Crystal record: BaNiSn (C2/m)

The starting structure is a calculated one from the Alexandria database (agm002297252).

The geometry is from r2SCAN (VASP, 520 eV cutoff) under symmetry constraints. Values from PBEsol (VASP) and the machine-learned potential SevenNet-0 follow a separate relaxation.

Computing times, on virtual CPUs of a shared Intel Xeon server
Method | k-points | One run
r2SCAN (VASP) | 9×9×7 | not given
r2SCAN (GPAW) | 9×9×7 | 11 min on 8 CPUs
PBEsol (VASP) | 9×9×7 | not given
OFR2 (VASP) | 9×9×7 | not given
SevenNet-0 | n/a | under 1 s on 1 CPU
PBEsol+DMFT (w2dynamics) | 8×6×8 | not given
One run is the wall time to compute the 6-atom cell from scratch, at fixed geometry with those k-points, plus any analysis of its bands, orbitals and charges, which differs between methods. DMFT's k-points and times are for primitive cells, which can have fewer atoms, and one run covers its bands and all the iterations of its loop.

The properties listed below are for a state with no moment on Ni. The density of states is a broadened average over interpolated bands, and can be 20% or more from the value at the Fermi level itself.

The crystal is monoclinic (C2/m). Its primitive cell in POSCAR format:
BaNiSn
1.0
6.355 -2.2151 0.0302
6.355 2.2151 0.0302
-1.0105 0 5.9449
Ni Sn Ba
2 2 2
Direct
0.2102 0.2102 0.9049
0.7898 0.7898 0.0951
0.3854 0.3854 0.1724
0.6146 0.6146 0.8276
0.111 0.111 0.3211
0.889 0.889 0.6789

At 0 K, SevenNet-0 finds no imaginary vibration in a supercell of 48 atoms.

Property | Method and value
Formation energy (eV/atom) | r2SCAN gives −0.500, PBEsol gives −0.495, SevenNet-0 gives −0.497
Volume per atom (Å³) | r2SCAN gives 27.92, PBEsol gives 25.89, SevenNet-0 gives 28.29
Bulk modulus (GPa) | SevenNet-0 gives 34
Density of states within 0.4 eV of E_F (states/eV per atom) | r2SCAN gives 0.57, PBEsol gives 0.55

It has no band gap in r2SCAN. Dynamical mean-field theory (PBEsol+DMFT in w2dynamics; U = 8.5 eV and J = 0.93 eV on Ni d) describes the paramagnet at 600 K. Such results depend on U and J. The paramagnet is a Fermi liquid. It has a mass enhancement of 1.2 and no large unscreened d moment.